Computed properties of Pb4HfZr3O12 (I4mm)

This crystal was modelled from PbTiO3 (Pm-3m) by replacing Ti by Hf, then relaxing it anew from a structure of space group P4mm, then replacing 75% of the Hf by Zr in an ordered pattern.

Method
The geometry is from PBEsol (VASP, 520 eV cutoff) under symmetry constraints. Values from the machine-learned potential SevenNet-0 follow a separate relaxation.

Computing times, on virtual CPUs of a shared server
Method | k-points | One run
PBEsol (VASP) | 3×3×3 | 4.2 min on 1 CPU
SevenNet-0 | n/a | under 1 s on 1 CPU
One run is the wall time to compute the 20-atom cell from scratch, at fixed geometry with those k-points, plus any analysis of its bands, orbitals and charges, which differs between methods.

A machine-learned potential finds that this structure, once disturbed, distorts and gains at least 10 meV per atom. Spin-orbit coupling is left out of the properties listed below, though the crystal holds Pb.

Structure
Tetragonal, I4mm (No. 107), with a = 8.226 Å, c = 8.463 Å
O 8d (0, 0.250, 0.493), 8d (0, 0.249, 0.994), 4b (0, 1/2, 0.264), 2a (0, 0, 0.765), 2a (0, 0, 0.262)
Zr 4b (0, 1/2, 0.030), 2a (0, 0, 0.531)
Hf 2a (0, 0, 0.028)
Pb 8c (0.249, 0.249, 0.314)

Hf has 6 O at 1.98 to 2.23 Å; Zr has 6 O at 1.98 to 2.28 Å; Pb has 8 O at 2.54 to 2.95 Å.

Properties
Property | PBEsol | SevenNet-0
Band gap (eV) | 2.13 | n/a
Formation energy (eV/atom) | −2.585 | −2.494
Volume per atom (Å³) | 14.32 | 15.05
Harmonic-mean electron mass (m_e) | 0.324 | n/a
Harmonic-mean hole mass (m_e) | 0.56 | n/a

In PBEsol the gap is direct in this ordered cell; the valence edge is mainly O p and Pb s; the conduction edge is mainly Pb p.

Stability
At 0 K, SevenNet-0 finds it unstable, with imaginary vibration at the zone centre (down to 63i cm⁻¹).